Relaxed structures: Cs2RbInI4

In Cs2RbInI4, one In atom in 4 was replaced by Mg or Hg. All runs used one cell of 32 atoms, in which the atoms and the lattice relaxed.

Cs2RbInI4 (P2/m), relaxed in r2SCAN+D4:
{"group": "P2/m", "cell": {"a": 9.109, "b": 5.259, "c": 9.162, "beta": 109.31}, "sites": [["Cs", "1a", 0, 0, 0], ["Cs", "1e", 0.5, 0.5, 0], ["I", "2m", 0.2497, 0, 0.7302], ["I", "2n", 0.2633, 0.5, 0.2731], ["In", "1g", 0.5, 0, 0.5], ["Rb", "1f", 0, 0.5, 0.5]]}

Cs2RbInI4 (P2/m), relaxed in HISS:
{"group": "P2/m", "cell": {"a": 9.149, "b": 5.286, "c": 9.173, "beta": 109.39}, "sites": [["Cs", "1a", 0, 0, 0], ["Cs", "1e", 0.5, 0.5, 0], ["I", "2m", 0.2508, 0, 0.731], ["I", "2n", 0.2639, 0.5, 0.2727], ["In", "1g", 0.5, 0, 0.5], ["Rb", "1f", 0, 0.5, 0.5]]}

Mg substituting for In in Cs2RbInI4 (P2/m), 1 in 4, spin-polarized, relaxed in HSE06:
{"group": "C2/m", "cell": {"a": 18.334, "b": 21.212, "c": 10.619, "beta": 125.13}, "sites": [["Cs", "2a", 0, 0, 0], ["Cs", "2b", 0, 0.5, 0], ["Cs", "4g", 0, 0.2469, 0], ["Cs", "8j", 0.25, 0.3753, 0.0011], ["I", "4i", 0.2309, 0, 0.7224], ["I", "4i", 0.2399, 0.5, 0.7307], ["I", "8j", 0.004, 0.1207, 0.2801], ["I", "8j", 0.0047, 0.3743, 0.2704], ["I", "8j", 0.2409, 0.2506, 0.7317], ["In", "2d", 0, 0.5, 0.5], ["In", "4h", 0, 0.2479, 0.5], ["Mg", "2c", 0, 0, 0.5], ["Rb", "8j", 0.2495, 0.1246, 0.5009]]}

Mg substituting for In in Cs2RbInI4 (P2/m), 1 in 4, spin-polarized, relaxed in PBEsol:
{"group": "C2/m", "cell": {"a": 17.757, "b": 20.799, "c": 10.261, "beta": 124.73}, "sites": [["Cs", "2a", 0, 0, 0], ["Cs", "2b", 0, 0.5, 0], ["Cs", "4g", 0, 0.2431, 0], ["Cs", "8j", 0.2489, 0.3751, 0.9993], ["I", "4i", 0.2144, 0, 0.7085], ["I", "4i", 0.2385, 0.5, 0.7286], ["I", "8j", 0.0026, 0.1074, 0.2953], ["I", "8j", 0.0057, 0.3719, 0.274], ["I", "8j", 0.2399, 0.2507, 0.7297], ["In", "2d", 0, 0.5, 0.5], ["In", "4h", 0, 0.248, 0.5], ["Mg", "2c", 0, 0, 0.5], ["Rb", "8j", 0.2484, 0.1241, 0.5005]]}

Mg substituting for In in Cs2RbInI4 (P2/m), 1 in 4, spin-polarized, relaxed in r2SCAN:
{"group": "C2/m", "cell": {"a": 18.25, "b": 21.109, "c": 10.576, "beta": 125.11}, "sites": [["Cs", "2a", 0, 0, 0], ["Cs", "2b", 0, 0.5, 0], ["Cs", "4g", 0, 0.2473, 0], ["Cs", "8j", 0.25, 0.3752, 0.0008], ["I", "4i", 0.2326, 0, 0.7231], ["I", "4i", 0.2394, 0.5, 0.7295], ["I", "8j", 0.0046, 0.1216, 0.2803], ["I", "8j", 0.005, 0.3745, 0.2725], ["I", "8j", 0.24, 0.2504, 0.7298], ["In", "2d", 0, 0.5, 0.5], ["In", "4h", 0, 0.2484, 0.5], ["Mg", "2c", 0, 0, 0.5], ["Rb", "8j", 0.2498, 0.1246, 0.5008]]}

Mg substituting for In in Cs2RbInI4 (P2/m), 1 in 4, spin-polarized, relaxed in r2SCAN+D4:
{"group": "C2/m", "cell": {"a": 18.158, "b": 20.986, "c": 10.537, "beta": 125.06}, "sites": [["Cs", "2a", 0, 0, 0], ["Cs", "2b", 0, 0.5, 0], ["Cs", "4g", 0, 0.2467, 0], ["Cs", "8j", 0.2499, 0.3753, 0.001], ["I", "4i", 0.2326, 0, 0.723], ["I", "4i", 0.2398, 0.5, 0.7297], ["I", "8j", 0.0046, 0.1209, 0.2803], ["I", "8j", 0.0051, 0.3744, 0.2714], ["I", "8j", 0.2408, 0.2506, 0.7305], ["In", "2d", 0, 0.5, 0.5], ["In", "4h", 0, 0.2484, 0.5], ["Mg", "2c", 0, 0, 0.5], ["Rb", "8j", 0.2497, 0.1246, 0.5009]]}

Mg substituting for In in Cs2RbInI4 (P2/m), 1 in 4, spin-polarized, relaxed in HISS:
{"group": "C2/m", "cell": {"a": 18.226, "b": 21.086, "c": 10.553, "beta": 125.15}, "sites": [["Cs", "2a", 0, 0, 0], ["Cs", "2b", 0, 0.5, 0], ["Cs", "4g", 0, 0.2472, 0], ["Cs", "8j", 0.25, 0.3753, 0.001], ["I", "4i", 0.2317, 0, 0.723], ["I", "4i", 0.2397, 0.5, 0.7305], ["I", "8j", 0.0041, 0.1212, 0.2797], ["I", "8j", 0.0046, 0.3744, 0.271], ["I", "8j", 0.2406, 0.2505, 0.7313], ["In", "2d", 0, 0.5, 0.5], ["In", "4h", 0, 0.2481, 0.5], ["Mg", "2c", 0, 0, 0.5], ["Rb", "8j", 0.2496, 0.1246, 0.5008]]}

Hg substituting for In in Cs2RbInI4 (P2/m), 1 in 4, spin-polarized, relaxed in HSE06:
{"group": "C2/m", "cell": {"a": 18.331, "b": 21.268, "c": 10.599, "beta": 125.14}, "sites": [["Cs", "2a", 0, 0, 0], ["Cs", "2b", 0, 0.5, 0], ["Cs", "4g", 0, 0.2477, 0], ["Cs", "8j", 0.2497, 0.1247, 0.9983], ["Hg", "2c", 0, 0, 0.5], ["I", "4i", 0.2311, 0, 0.7219], ["I", "4i", 0.2401, 0.5, 0.731], ["I", "8j", 0.0043, 0.1221, 0.2797], ["I", "8j", 0.0046, 0.3749, 0.27], ["I", "8j", 0.2409, 0.2507, 0.7318], ["In", "2d", 0, 0.5, 0.5], ["In", "4h", 0, 0.2475, 0.5], ["Rb", "8j", 0.2498, 0.1247, 0.501]]}

Hg substituting for In in Cs2RbInI4 (P2/m), 1 in 4, spin-polarized, relaxed in PBEsol:
{"group": "C2/m", "cell": {"a": 17.884, "b": 20.755, "c": 10.329, "beta": 125.11}, "sites": [["Cs", "2a", 0, 0, 0], ["Cs", "2b", 0, 0.5, 0], ["Cs", "4g", 0, 0.2471, 0], ["Cs", "8j", 0.2497, 0.1247, 0.9983], ["Hg", "2c", 0, 0, 0.5], ["I", "4i", 0.2301, 0, 0.721], ["I", "4i", 0.2383, 0.5, 0.7292], ["I", "8j", 0.0044, 0.1219, 0.2834], ["I", "8j", 0.0045, 0.3747, 0.2731], ["I", "8j", 0.239, 0.2506, 0.7295], ["In", "2d", 0, 0.5, 0.5], ["In", "4h", 0, 0.2486, 0.5], ["Rb", "8j", 0.2498, 0.1247, 0.501]]}

Hg substituting for In in Cs2RbInI4 (P2/m), 1 in 4, spin-polarized, relaxed in r2SCAN:
{"group": "C2/m", "cell": {"a": 18.228, "b": 21.156, "c": 10.543, "beta": 125.06}, "sites": [["Cs", "2a", 0, 0, 0], ["Cs", "2b", 0, 0.5, 0], ["Cs", "4g", 0, 0.2473, 0], ["Cs", "8j", 0.2499, 0.1247, 0.9987], ["Hg", "2c", 0, 0, 0.5], ["I", "4i", 0.2323, 0, 0.7223], ["I", "4i", 0.2395, 0.5, 0.7297], ["I", "8j", 0.0047, 0.1221, 0.2814], ["I", "8j", 0.005, 0.3746, 0.272], ["I", "8j", 0.2402, 0.2506, 0.7301], ["In", "2d", 0, 0.5, 0.5], ["In", "4h", 0, 0.248, 0.5], ["Rb", "8j", 0.2498, 0.1247, 0.5009]]}

Hg substituting for In in Cs2RbInI4 (P2/m), 1 in 4, spin-polarized, relaxed in r2SCAN+D4:
{"group": "C2/m", "cell": {"a": 18.14, "b": 21.024, "c": 10.512, "beta": 125.0}, "sites": [["Cs", "2a", 0, 0, 0], ["Cs", "2b", 0, 0.5, 0], ["Cs", "4g", 0, 0.2467, 0], ["Cs", "8j", 0.2498, 0.1246, 0.9985], ["Hg", "2c", 0, 0, 0.5], ["I", "4i", 0.2327, 0, 0.7227], ["I", "4i", 0.2398, 0.5, 0.7296], ["I", "8j", 0.0048, 0.1214, 0.2808], ["I", "8j", 0.0051, 0.3745, 0.271], ["I", "8j", 0.241, 0.2507, 0.7309], ["In", "2d", 0, 0.5, 0.5], ["In", "4h", 0, 0.2482, 0.5], ["Rb", "8j", 0.2497, 0.1247, 0.5011]]}

Hg substituting for In in Cs2RbInI4 (P2/m), 1 in 4, spin-polarized, relaxed in HISS:
{"group": "C2/m", "cell": {"a": 18.208, "b": 21.109, "c": 10.529, "beta": 125.15}, "sites": [["Cs", "2a", 0, 0, 0], ["Cs", "2b", 0, 0.5, 0], ["Cs", "4g", 0, 0.2471, 0], ["Cs", "8j", 0.2497, 0.1247, 0.9984], ["Hg", "2c", 0, 0, 0.5], ["I", "4i", 0.2299, 0, 0.721], ["I", "4i", 0.2397, 0.5, 0.7302], ["I", "8j", 0.0043, 0.1214, 0.2806], ["I", "8j", 0.0047, 0.3747, 0.2704], ["I", "8j", 0.2406, 0.2507, 0.7315], ["In", "2d", 0, 0.5, 0.5], ["In", "4h", 0, 0.2476, 0.5], ["Rb", "8j", 0.2497, 0.1247, 0.501]]}
